Relaxed structures: CuZr

Biaxial strain was applied to CuZr in the (010) plane. Positive strain is tensile. The atoms and the rest of the lattice relaxed, so that the only stress is the imposed one.

CuZr (Cm), -2% biaxial strain in the (010) plane, relaxed in PBEsol (VASP):
{"group": "Cm", "cell": {"a": 6.271, "b": 8.318, "c": 5.277, "beta": 105.96}, "sites": [["Cu", "2a", 0.2196, 0.5, 0.4481], ["Cu", "2a", 0.3018, 0, 0.4335], ["Cu", "4b", 0.1951, 0.2502, 0.1524], ["Zr", "2a", 0.4046, 0.5, 0.0034], ["Zr", "2a", 0.4067, 0, 0.975], ["Zr", "4b", 0.0503, 0.2232, 0.5954]]}

CuZr (Cm), -1% biaxial strain in the (010) plane, relaxed in PBEsol (VASP):
{"group": "Cm", "cell": {"a": 6.335, "b": 8.238, "c": 5.33, "beta": 105.96}, "sites": [["Cu", "2a", 0.2205, 0.5, 0.4457], ["Cu", "2a", 0.3023, 0, 0.4341], ["Cu", "4b", 0.1948, 0.25, 0.1537], ["Zr", "2a", 0.404, 0.5, 0.0014], ["Zr", "2a", 0.406, 0, 0.9767], ["Zr", "4b", 0.0505, 0.2237, 0.5952]]}

CuZr (Cm), +1% biaxial strain in the (010) plane, relaxed in PBEsol (VASP):
{"group": "Cm", "cell": {"a": 6.463, "b": 8.078, "c": 5.438, "beta": 105.96}, "sites": [["Cu", "2a", 0.2208, 0.5, 0.4424], ["Cu", "2a", 0.3045, 0, 0.4354], ["Cu", "4b", 0.1943, 0.2494, 0.1556], ["Zr", "2a", 0.4022, 0.5, 0.9975], ["Zr", "2a", 0.4051, 0, 0.9788], ["Zr", "4b", 0.0511, 0.2232, 0.5951]]}

CuZr (Cm), +2% biaxial strain in the (010) plane, relaxed in PBEsol (VASP) (doubtful):
{"group": "Cm", "cell": {"a": 6.527, "b": 7.99, "c": 5.492, "beta": 105.96}, "sites": [["Cu", "2a", 0.2208, 0.5, 0.4412], ["Cu", "2a", 0.3059, 0, 0.4363], ["Cu", "4b", 0.1939, 0.249, 0.1563], ["Zr", "2a", 0.4009, 0.5, 0.9951], ["Zr", "2a", 0.4047, 0, 0.9793], ["Zr", "4b", 0.0516, 0.2227, 0.5955]]}

CuZr (Cm), +2% biaxial strain in the (010) plane, other dimensions held, relaxed in PBEsol (VASP):
{"group": "Cm", "cell": {"a": 6.527, "b": 8.158, "c": 5.492, "beta": 105.96}, "sites": [["Cu", "2a", 0.2215, 0.5, 0.442], ["Cu", "2a", 0.3035, 0, 0.4357], ["Cu", "4b", 0.1945, 0.2495, 0.1556], ["Zr", "2a", 0.4028, 0.5, 0.9979], ["Zr", "2a", 0.4049, 0, 0.9808], ["Zr", "4b", 0.0509, 0.2238, 0.5939]]}
